Computed properties of La4NiSe7 (C2/m)

La4NiSe7 was modelled from La4NiS7 (C2/m) by replacing S by Se.

r2SCAN: meta-GGA DFT (VASP), gave the structure
PBEsol: plane-wave DFT (VASP), relaxed for itself
PET-OMat-S: machine-learned potential, relaxed for itself
HSE06: hybrid DFT (VASP), at the r2SCAN geometry

Computing times, on virtual CPUs of a shared Intel Xeon server
Method | k-points | One run
r2SCAN (VASP) | 7×7×7 | 31 min on 16 CPUs
PBEsol (VASP) | 7×7×7 | 7 min on 16 CPUs
HSE06 (VASP) | 4×4×4 | 2.1 h on 16 CPUs
PET-OMat-S | n/a | under 1 s on 1 CPU
One run is the wall time to compute the 12-atom cell from scratch, at fixed geometry with those k-points, plus any analysis of its bands, orbitals and charges, which differs between methods.

r2SCAN tends to overstate a metal's moments. The density of states is a broadened average over interpolated bands, and can be 20% or more from the value at the Fermi level itself. The spins were started parallel, and another order may lie lower. A review of the runs doubts the spin moment per atom from HSE06 (VASP), as a missing or small moment may come from starting with too little spin, or none.

The crystal is monoclinic (C2/m). Its primitive cell in POSCAR format:
La4NiSe7
1.0
0 -4.8242 0
-7.9248 2.4121 -0.0254
-0.8363 2.4121 -8.7865
Se Ni La
7 1 4
Direct
0.5 0 0
0.9408 0.1326 0.749
0.0592 0.8674 0.251
0.7748 0.4175 0.1322
0.2252 0.5825 0.8678
0.6386 0.7326 0.5445
0.3614 0.2674 0.4555
0 0 0
0.711 0.1008 0.3211
0.289 0.8992 0.6789
0.5904 0.3998 0.781
0.4096 0.6002 0.219

Property | r2SCAN | PBEsol | PET-OMat-S | HSE06
Formation energy (eV/atom) | −1.896 | −1.621 | −1.638 | n/a
Spin moment per atom (μB) | 0.07 | 0.01 | n/a | 0.00
Volume per atom (Å³) | 27.98 | 26.67 | 28.09 | n/a
Bulk modulus (GPa) | n/a | n/a | 49 | n/a
Density of states within 0.4 eV of E_F (states/eV per atom) | 0.15 | 0.43 | n/a | n/a

It has no band gap in r2SCAN, and the states at the Fermi level are mainly Ni d and Se p. PBEsol+DMFT in the program w2dynamics has no result, as its self-consistent loop didn't settle.

At 0 K, PET-OMat-S finds it unstable, with imaginary vibration at the zone centre (down to 59i cm⁻¹).